Relaxed structures: ScHfZr2N4

One point defect at a time was put into ScHfZr2N4: Sc vacancy; Hf-on-Sc antisite; C interstitial. The perfect cell has 32 atoms. Its lattice was held, and the atoms relaxed.

ScHfZr2N4 (P2/m), relaxed in r2SCAN:
{"group": "P2/m", "cell": {"a": 5.556, "b": 3.213, "c": 5.581, "beta": 109.31}, "sites": [["Hf", "1e", 0.5, 0.5, 0], ["N", "2m", 0.2543, 0, 0.7585], ["N", "2n", 0.2504, 0.5, 0.2445], ["Sc", "1a", 0, 0, 0], ["Zr", "1f", 0, 0.5, 0.5], ["Zr", "1g", 0.5, 0, 0.5]]}

A neutral Sc vacancy in ScHfZr2N4 (P2/m), 32-atom cell, relaxed in r2SCAN:
{"group": "C2/m", "cell": {"a": 11.112, "b": 12.852, "c": 6.443, "beta": 125.16}, "sites": [["Hf", "8j", 0.2421, 0.123, 0.995], ["N", "4i", 0.2444, 0.5, 0.7498], ["N", "4i", 0.2492, 0.5, 0.2432], ["N", "8j", 0.002, 0.3768, 0.7537], ["N", "8j", 0.0025, 0.1317, 0.7421], ["N", "8j", 0.2489, 0.2502, 0.2435], ["Sc", "2b", 0, 0.5, 0], ["Sc", "4g", 0, 0.2478, 0], ["Zr", "2c", 0, 0, 0.5], ["Zr", "2d", 0, 0.5, 0.5], ["Zr", "4h", 0, 0.2555, 0.5], ["Zr", "8j", 0.2422, 0.1229, 0.4899]]}

A neutral Sc vacancy in ScHfZr2N4 (P2/m), 32-atom cell, relaxed in PBEsol:
{"group": "C2/m", "cell": {"a": 11.041, "b": 12.769, "c": 6.395, "beta": 125.18}, "sites": [["Hf", "8j", 0.2429, 0.1232, 0.9957], ["N", "4i", 0.2454, 0.5, 0.7497], ["N", "4i", 0.2494, 0.5, 0.2446], ["N", "8j", 0.0017, 0.3767, 0.7539], ["N", "8j", 0.002, 0.1309, 0.7425], ["N", "8j", 0.2488, 0.2502, 0.2444], ["Sc", "2b", 0, 0.5, 0], ["Sc", "4g", 0, 0.2479, 0], ["Zr", "2c", 0, 0, 0.5], ["Zr", "2d", 0, 0.5, 0.5], ["Zr", "4h", 0, 0.2552, 0.5], ["Zr", "8j", 0.2431, 0.1232, 0.4908]]}

A neutral Hf-on-Sc antisite in ScHfZr2N4 (P2/m), 32-atom cell, relaxed in r2SCAN:
{"group": "C2/m", "cell": {"a": 11.112, "b": 12.852, "c": 6.443, "beta": 125.16}, "sites": [["Hf", "2a", 0, 0, 0], ["Hf", "8j", 0.2486, 0.3745, 0.9997], ["N", "4i", 0.2472, 0.5, 0.2405], ["N", "4i", 0.2478, 0, 0.2411], ["N", "8j", 0.003, 0.3747, 0.7552], ["N", "8j", 0.0032, 0.1244, 0.7597], ["N", "8j", 0.2473, 0.2495, 0.2407], ["Sc", "2b", 0, 0.5, 0], ["Sc", "4g", 0, 0.2506, 0], ["Zr", "2c", 0, 0, 0.5], ["Zr", "2d", 0, 0.5, 0.5], ["Zr", "4h", 0, 0.2474, 0.5], ["Zr", "8j", 0.249, 0.3747, 0.498]]}

A neutral Hf-on-Sc antisite in ScHfZr2N4 (P2/m), 32-atom cell, relaxed in PBEsol:
{"group": "C2/m", "cell": {"a": 11.041, "b": 12.769, "c": 6.395, "beta": 125.18}, "sites": [["Hf", "2a", 0, 0, 0], ["Hf", "8j", 0.2486, 0.3745, 0.9995], ["N", "4i", 0.2476, 0.5, 0.2423], ["N", "4i", 0.2482, 0, 0.2429], ["N", "8j", 0.0024, 0.3747, 0.7548], ["N", "8j", 0.0026, 0.1246, 0.7579], ["N", "8j", 0.2475, 0.2497, 0.2423], ["Sc", "2b", 0, 0.5, 0], ["Sc", "4g", 0, 0.2505, 0], ["Zr", "2c", 0, 0, 0.5], ["Zr", "2d", 0, 0.5, 0.5], ["Zr", "4h", 0, 0.248, 0.5], ["Zr", "8j", 0.2489, 0.3747, 0.4982]]}

A neutral C interstitial in ScHfZr2N4 (P2/m), 32-atom cell, relaxed in r2SCAN:
33
Lattice="3.7116 0 5.2663 -5.5558 6.4259 0.0015 -5.5558 -6.4259 0.0015" pbc="T T T"
Sc -5.507 0.018 0.045
Hf -8.284 1.606 0.01
Sc -5.507 3.195 0.045
Hf -2.521 1.606 0.106
N -5.934 -4.819 0.837
C -4.61 -4.819 1.291
N -4.572 -1.579 1.306
N -7.381 0.011 1.281
N -4.527 1.606 1.288
N -7.381 3.202 1.281
N -4.572 4.792 1.306
N -7.484 -3.045 1.365
N -1.928 -0.167 1.364
Zr -3.655 -3.196 2.639
Zr -6.459 -1.587 2.628
Zr -0.903 -1.626 2.626
Zr -9.211 -0.017 2.64
Zr -6.438 1.606 2.645
Zr -3.684 0.015 2.653
Zr -3.684 3.198 2.653
Zr -0.879 1.606 2.81
N -2.768 -4.819 3.763
N -2.755 -1.556 3.982
N -5.502 -0.014 3.989
N -2.729 1.606 4.01
N -5.502 3.227 3.989
N -2.755 4.769 3.982
N 0.081 0.015 4.051
N 0.081 3.198 4.051
Sc -1.776 -3.089 5.218
Sc -1.776 6.302 5.218
Hf -4.584 -1.601 5.265
Hf 0.972 -1.612 5.264

A neutral C interstitial in ScHfZr2N4 (P2/m), 32-atom cell, relaxed in PBEsol:
33
Lattice="3.6872 0 5.2256 -5.5204 6.3847 0.0022 -5.5204 -6.3847 0.0022" pbc="T T T"
Hf -8.242 -1.59 0.005
Hf -2.721 -1.602 0.003
Sc -5.472 0.017 0.045
Hf -8.23 1.596 0.01
Sc -5.472 3.175 0.045
Hf -2.507 1.596 0.097
N -5.912 -4.789 0.816
C -4.604 -4.789 1.275
N -4.543 -1.566 1.297
N -7.329 0.01 1.282
N -4.5 1.596 1.283
N -7.329 3.183 1.282
N -4.543 4.758 1.297
N -7.423 -3.035 1.363
N -1.903 -0.157 1.361
Zr -3.635 -3.173 2.62
Zr -6.41 -1.584 2.611
Zr -0.89 -1.609 2.609
Zr -9.155 -0.019 2.622
Zr -3.658 0.012 2.635
Zr -6.4 1.596 2.625
Zr -3.658 3.181 2.635
Zr -0.884 1.596 2.792
N -2.74 -4.789 3.736
N -2.734 -1.545 3.946
N -2.734 4.738 3.946
N -5.47 -0.011 3.955
N 0.078 0.016 4.019
N -2.716 1.596 3.983
N -5.47 3.203 3.955
N 0.078 3.176 4.019
Sc -1.767 -3.057 5.174
Sc -1.767 6.249 5.174
